Relaxed structures: GaAl2As3

One point defect at a time was put into GaAl2As3: As-on-Al antisite (site 2 of 2); As vacancy (next to 4 Al); As vacancy (next to 3 Al and 1 Ga). The perfect cell has 24 atoms. Its lattice was held, and the atoms relaxed.

A neutral As-on-Al antisite (site 2 of 2) in GaAl2As3 (P3m1), 24-atom cell, relaxed in r2SCAN (VASP):
{"group": "P3m1", "cell": {"a": 8.025, "c": 9.824}, "sites": [["Al", "1c", "2/3", "1/3", 0.3375], ["Al", "3d", 0.0017, 0.5009, 0.6662], ["Al", "3d", 0.1681, 0.3363, 0.3308], ["As", "1a", 0, 0, 0.3981], ["As", "1a", 0, 0, 0.6666], ["As", "1b", "1/3", "2/3", 0.7473], ["As", "1c", "2/3", "1/3", 0.0897], ["As", "3d", 0.0008, 0.5004, 0.417], ["As", "3d", 0.1679, 0.3359, 0.0817], ["As", "3d", 0.3491, 0.1746, 0.7555], ["Ga", "1b", "1/3", "2/3", 0.9955], ["Ga", "3d", 0.3352, 0.1676, 0.004]]}

A neutral As-on-Al antisite (site 2 of 2) in GaAl2As3 (P3m1), 24-atom cell, relaxed in PBEsol (VASP):
{"group": "P3m1", "cell": {"a": 8.027, "c": 9.825}, "sites": [["Al", "1c", "2/3", "1/3", 0.3362], ["Al", "3d", 0.0026, 0.5013, 0.6652], ["Al", "3d", 0.1679, 0.3358, 0.331], ["As", "1a", 0, 0, 0.4043], ["As", "1a", 0, 0, 0.6694], ["As", "1b", "1/3", "2/3", 0.7489], ["As", "1c", "2/3", "1/3", 0.0876], ["As", "3d", 0.0007, 0.5003, 0.4161], ["As", "3d", 0.1673, 0.3347, 0.0816], ["As", "3d", 0.3494, 0.1747, 0.7545], ["Ga", "1b", "1/3", "2/3", 0.9976], ["Ga", "3d", 0.3348, 0.1674, 0.0035]]}

A neutral As-on-Al antisite (site 2 of 2) in GaAl2As3 (P3m1), 24-atom cell, relaxed in LDA (GPAW):
{"group": "P3m1", "cell": {"a": 7.971, "c": 9.754}, "sites": [["Al", "1c", "2/3", "1/3", 0.3363], ["Al", "3d", 0.003, 0.5015, 0.6648], ["Al", "3d", 0.1679, 0.3357, 0.3316], ["As", "1a", 0, 0, 0.4056], ["As", "1a", 0, 0, 0.6698], ["As", "1b", "1/3", "2/3", 0.7487], ["As", "1c", "2/3", "1/3", 0.088], ["As", "3d", 0.0006, 0.5003, 0.4159], ["As", "3d", 0.1672, 0.3343, 0.0824], ["As", "3d", 0.3498, 0.1749, 0.7534], ["Ga", "1b", "1/3", "2/3", 0.998], ["Ga", "3d", 0.3348, 0.1674, 0.0031]]}

A neutral As vacancy (next to 4 Al) in GaAl2As3 (P3m1), 24-atom cell, spin-polarized, relaxed in r2SCAN (VASP):
{"group": "P3m1", "cell": {"a": 8.025, "c": 9.824}, "sites": [["Al", "1a", 0, 0, 0.6246], ["Al", "1c", "2/3", "1/3", 0.3294], ["Al", "3d", 0.1615, 0.323, 0.3449], ["Al", "3d", 0.5008, 0.0017, 0.6701], ["As", "1b", "1/3", "2/3", 0.7546], ["As", "1c", "2/3", "1/3", 0.0752], ["As", "3d", 0.164, 0.328, 0.0915], ["As", "3d", 0.3229, 0.1614, 0.7422], ["As", "3d", 0.501, 0.002, 0.4188], ["Ga", "1b", "1/3", "2/3", 0.0098], ["Ga", "3d", 0.3279, 0.1639, 0.9957]]}

A neutral As vacancy (next to 4 Al) in GaAl2As3 (P3m1), 24-atom cell, spin-polarized, relaxed in PBEsol (VASP):
{"group": "P3m1", "cell": {"a": 8.027, "c": 9.825}, "sites": [["Al", "1a", 0, 0, 0.6175], ["Al", "1c", "2/3", "1/3", 0.3289], ["Al", "3d", 0.1591, 0.3182, 0.3468], ["Al", "3d", 0.501, 0.002, 0.6708], ["As", "1b", "1/3", "2/3", 0.7566], ["As", "1c", "2/3", "1/3", 0.0729], ["As", "3d", 0.1635, 0.327, 0.0925], ["As", "3d", 0.3202, 0.1601, 0.7413], ["As", "3d", 0.5008, 0.0016, 0.4188], ["Ga", "1b", "1/3", "2/3", 0.0123], ["Ga", "3d", 0.327, 0.1635, 0.9949]]}

A neutral As vacancy (next to 4 Al) in GaAl2As3 (P3m1), 24-atom cell, spin-polarized, relaxed in LDA (GPAW):
{"group": "P3m1", "cell": {"a": 7.971, "c": 9.754}, "sites": [["Al", "1a", 0, 0, 0.6179], ["Al", "1c", "2/3", "1/3", 0.3289], ["Al", "3d", 0.1595, 0.3191, 0.3468], ["Al", "3d", 0.501, 0.0021, 0.6708], ["As", "1b", "1/3", "2/3", 0.7559], ["As", "1c", "2/3", "1/3", 0.0734], ["As", "3d", 0.1637, 0.3273, 0.0929], ["As", "3d", 0.3203, 0.1601, 0.741], ["As", "3d", 0.5008, 0.0017, 0.4189], ["Ga", "1b", "1/3", "2/3", 0.0118], ["Ga", "3d", 0.327, 0.1635, 0.9949]]}

A neutral As vacancy (next to 3 Al and 1 Ga) in GaAl2As3 (P3m1), 24-atom cell, spin-polarized, relaxed in LDA (GPAW):
{"group": "P3m1", "cell": {"a": 7.971, "c": 9.754}, "sites": [["Al", "1b", "1/3", "2/3", 0.3442], ["Al", "1c", "2/3", "1/3", 0.6612], ["Al", "3d", 0.1641, 0.3281, 0.6797], ["Al", "3d", 0.3268, 0.1634, 0.3284], ["As", "1b", "1/3", "2/3", 0.0893], ["As", "1c", "2/3", "1/3", 0.4057], ["As", "3d", 0.164, 0.3281, 0.426], ["As", "3d", 0.3149, 0.1575, 0.075], ["As", "3d", 0.5019, 0.0038, 0.7551], ["Ga", "1a", 0, 0, 0.9341], ["Ga", "3d", 0.5027, 0.0055, 0.0079]]}
